Monoclinic ZrV3Si2Ge2 from first principles

This crystal was built from ZrTi3Si2Ge2 (Pm; itself made from TiSi by substitution) by replacing Ti by V.

How was it computed?
Structure relaxed by PBEsol in the program VASP. Relaxed separately: the machine-learned potential SevenNet-l3i5 and r2SCAN (VASP).

Computing times, on virtual CPUs of a shared server
Method | k-points | One run
PBEsol (VASP) | 8×10×5 | 2.7 min on 4 CPUs
r2SCAN (VASP) | 8×10×5 | 1.9 min on 12 CPUs
SevenNet-l3i5 | n/a | under 1 s on 1 CPU
One run is the wall time to compute the 8-atom cell from scratch, at fixed geometry with those k-points, plus any analysis of its bands, orbitals and charges, which differs between methods.

The density of states is a broadened average over interpolated bands, and can be 20% or more from the value at the Fermi level itself.

Where are the atoms?
The crystal is monoclinic (Pm). Its primitive cell in POSCAR format:
ZrV3Si2Ge2
1.0
4.9717 0 0.0293
0 3.6499 0
-2.426 0 6.4462
Si V Ge Zr
2 3 2 1
Direct
0.5055 0 0.1972
0.8799 0.5 0.8152
0.4296 0.5 0.4268
0.4064 0.5 0.9335
0.9794 0 0.0656
0.5356 0 0.7163
0.8741 0.5 0.2737
0.9835 0 0.5718

What does the calculation predict?
Property | PBEsol | SevenNet-l3i5 | r2SCAN
Formation energy (eV/atom) | −0.395 | −0.387 | n/a
Volume per atom (Å³) | 14.65 | 15.10 | 14.94
Bulk modulus (GPa) | n/a | 158 | n/a
Density of states at E_F (states/eV per atom) | 0.85 | n/a | 0.76

It has no band gap in PBEsol, and the states at the Fermi level are mainly V d.

What is known of its stability?
At 0 K, SevenNet-l3i5 finds it unstable, with imaginary vibration in a supercell of 64 atoms (down to 38i cm⁻¹).